Relaxed structures: RuO2

In RuO2, one Ru atom in 8 was replaced by As, Pd or Hf. All runs used one cell of 24 atoms, in which the atoms and the lattice relaxed.

As substituting for Ru in RuO2 (Pa-3), 1 in 8, relaxed in r2SCAN:
{"group": "R-3", "cell": {"a": 6.79, "c": 16.902}, "sites": [["As", "3a", 0, 0, 0], ["O", "6c", 0, 0, 0.177], ["O", "6c", 0, 0, 0.3241], ["O", "18f", 0.0299, 0.7766, 0.9429], ["O", "18f", 0.0373, 0.7695, 0.4417], ["Ru", "3b", 0, 0, 0.5], ["Ru", "9d", 0, 0.5, 0.5], ["Ru", "9e", 0, 0.5, 0]]}

As substituting for Ru in RuO2 (Pa-3), 1 in 8, relaxed in PBEsol:
{"group": "R-3", "cell": {"a": 6.845, "c": 16.694}, "sites": [["As", "3a", 0, 0, 0], ["O", "6c", 0, 0, 0.173], ["O", "6c", 0, 0, 0.3251], ["O", "18f", 0.031, 0.7653, 0.4418], ["O", "18f", 0.0348, 0.7621, 0.941], ["Ru", "3b", 0, 0, 0.5], ["Ru", "9d", 0, 0.5, 0.5], ["Ru", "9e", 0, 0.5, 0]]}

As substituting for Ru in RuO2 (Pa-3), 1 in 8, relaxed in r2SCAN+SOC:
{"group": "R-3", "cell": {"a": 6.791, "c": 16.904}, "sites": [["As", "3a", 0, 0, 0], ["O", "6c", 0, 0, 0.177], ["O", "6c", 0, 0, 0.3241], ["O", "18f", 0.0301, 0.7766, 0.9429], ["O", "18f", 0.0374, 0.7695, 0.4417], ["Ru", "3b", 0, 0, 0.5], ["Ru", "9d", 0, 0.5, 0.5], ["Ru", "9e", 0, 0.5, 0]]}

As substituting for Ru in RuO2 (Pa-3), 1 in 8, relaxed in HSE06:
{"group": "R-3", "cell": {"a": 6.743, "c": 16.769}, "sites": [["As", "3a", 0, 0, 0], ["O", "6c", 0, 0, 0.1776], ["O", "6c", 0, 0, 0.3236], ["O", "18f", 0.0285, 0.7774, 0.943], ["O", "18f", 0.0362, 0.7686, 0.4415], ["Ru", "3b", 0, 0, 0.5], ["Ru", "9d", 0, 0.5, 0.5], ["Ru", "9e", 0, 0.5, 0]]}

Pd substituting for Ru in RuO2 (Pa-3), 1 in 8, relaxed in r2SCAN:
{"group": "R-3", "cell": {"a": 6.88, "c": 16.682}, "sites": [["O", "6c", 0, 0, 0.1748], ["O", "6c", 0, 0, 0.3255], ["O", "18f", 0.0283, 0.7641, 0.4418], ["O", "18f", 0.0357, 0.758, 0.9404], ["Pd", "3a", 0, 0, 0], ["Ru", "3b", 0, 0, 0.5], ["Ru", "9d", 0, 0.5, 0.5], ["Ru", "9e", 0, 0.5, 0]]}

Pd substituting for Ru in RuO2 (Pa-3), 1 in 8, relaxed in PBEsol:
{"group": "R-3", "cell": {"a": 6.85, "c": 16.618}, "sites": [["O", "6c", 0, 0, 0.175], ["O", "6c", 0, 0, 0.3254], ["O", "18f", 0.0277, 0.7639, 0.4418], ["O", "18f", 0.0356, 0.7578, 0.9403], ["Pd", "3a", 0, 0, 0], ["Ru", "3b", 0, 0, 0.5], ["Ru", "9d", 0, 0.5, 0.5], ["Ru", "9e", 0, 0.5, 0]]}

Pd substituting for Ru in RuO2 (Pa-3), 1 in 8, relaxed in r2SCAN+SOC:
{"group": "R-3", "cell": {"a": 6.881, "c": 16.685}, "sites": [["O", "6c", 0, 0, 0.1748], ["O", "6c", 0, 0, 0.3256], ["O", "18f", 0.0284, 0.7642, 0.4418], ["O", "18f", 0.0358, 0.7582, 0.9404], ["Pd", "3a", 0, 0, 0], ["Ru", "3b", 0, 0, 0.5], ["Ru", "9d", 0, 0.5, 0.5], ["Ru", "9e", 0, 0.5, 0]]}

Pd substituting for Ru in RuO2 (Pa-3), 1 in 8, relaxed in HSE06:
{"group": "R-3", "cell": {"a": 6.822, "c": 16.575}, "sites": [["O", "6c", 0, 0, 0.1754], ["O", "6c", 0, 0, 0.3249], ["O", "18f", 0.0287, 0.7648, 0.4418], ["O", "18f", 0.0339, 0.7593, 0.9406], ["Pd", "3a", 0, 0, 0], ["Ru", "3b", 0, 0, 0.5], ["Ru", "9d", 0, 0.5, 0.5], ["Ru", "9e", 0, 0.5, 0]]}

Hf substituting for Ru in RuO2 (Pa-3), 1 in 8, relaxed in r2SCAN:
{"group": "R-3", "cell": {"a": 6.941, "c": 16.763}, "sites": [["Hf", "3a", 0, 0, 0], ["O", "6c", 0, 0, 0.1703], ["O", "6c", 0, 0, 0.3255], ["O", "18f", 0.0304, 0.7641, 0.4416], ["O", "18f", 0.0353, 0.7561, 0.9403], ["Ru", "3b", 0, 0, 0.5], ["Ru", "9d", 0, 0.5, 0.5], ["Ru", "9e", 0, 0.5, 0]]}

Hf substituting for Ru in RuO2 (Pa-3), 1 in 8, relaxed in PBEsol:
{"group": "R-3", "cell": {"a": 6.908, "c": 16.711}, "sites": [["Hf", "3a", 0, 0, 0], ["O", "6c", 0, 0, 0.1706], ["O", "6c", 0, 0, 0.3255], ["O", "18f", 0.0301, 0.7642, 0.4416], ["O", "18f", 0.0351, 0.7556, 0.9401], ["Ru", "3b", 0, 0, 0.5], ["Ru", "9d", 0, 0.5, 0.5], ["Ru", "9e", 0, 0.5, 0]]}

Hf substituting for Ru in RuO2 (Pa-3), 1 in 8, relaxed in r2SCAN+SOC:
{"group": "R-3", "cell": {"a": 6.943, "c": 16.761}, "sites": [["Hf", "3a", 0, 0, 0], ["O", "6c", 0, 0, 0.1703], ["O", "6c", 0, 0, 0.3255], ["O", "18f", 0.0305, 0.7641, 0.4416], ["O", "18f", 0.0353, 0.7562, 0.9404], ["Ru", "3b", 0, 0, 0.5], ["Ru", "9d", 0, 0.5, 0.5], ["Ru", "9e", 0, 0.5, 0]]}

Hf substituting for Ru in RuO2 (Pa-3), 1 in 8, relaxed in HSE06:
{"group": "R-3", "cell": {"a": 6.905, "c": 16.629}, "sites": [["Hf", "3a", 0, 0, 0], ["O", "6c", 0, 0, 0.1701], ["O", "6c", 0, 0, 0.3252], ["O", "18f", 0.0289, 0.7633, 0.4415], ["O", "18f", 0.0334, 0.7534, 0.9401], ["Ru", "3b", 0, 0, 0.5], ["Ru", "9d", 0, 0.5, 0.5], ["Ru", "9e", 0, 0.5, 0]]}
